Relaxed structures: CaFe2As2

Films of CaFe2As2 with (101) faces were cut to different thicknesses. Each has the bulk's composition, and bare surfaces. Indices refer to the conventional cell of the ordered crystal (I4/mmm). The in-plane lattice was held at the bulk's, and all atoms relaxed.

The (101) surface of CaFe2As2 (I4/mmm), 3.7 Å film, relaxed in PBEsol (VASP) (doubtful):
5
Lattice="3.9365 0 0 -1.9682 5.4641 0 0 0 15.6677" pbc="T T F"
As 1.968 3.522 6.135
Fe 0 3.362 7.284
Ca 1.968 0.709 7.834
Fe 1.968 3.52 8.384
As 0 3.36 9.533

The (101) surface of CaFe2As2 (I4/mmm), 7.3 Å film, relaxed in PBEsol (VASP) (doubtful):
10
Lattice="3.9365 0 0 -1.9682 5.4641 0 0 0 19.3398" pbc="T T F"
As 1.968 4.123 6.441
Fe 0 3.236 7.06
Ca 1.968 0.72 7.641
Fe 1.968 3.788 8.743
As 0 2.702 9.22
As 0 0.133 10.12
Fe 0 4.511 10.596
Ca 1.968 2.116 11.699
Fe 1.968 5.064 12.28
As 0 4.177 12.899

The (101) surface of CaFe2As2 (I4/mmm), 11.0 Å film, relaxed in PBEsol (VASP) (doubtful):
15
Lattice="3.9365 0 0 -1.9682 5.4641 0 0 0 23.012" pbc="T T F"
As 1.968 4.169 6.44
Fe 0 3.263 7.04
Ca 1.968 0.727 7.673
Fe 1.968 3.805 8.738
As 0 2.71 9.191
As 0 0.112 10.165
Fe 0 4.502 10.591
Ca 1.968 2.127 11.506
Fe 1.968 5.216 12.421
As 0 4.141 12.847
As 0 1.543 13.821
Fe 1.968 0.448 14.274
Ca 1.968 3.526 15.339
Fe 0 0.99 15.972
As 1.968 0.084 16.572
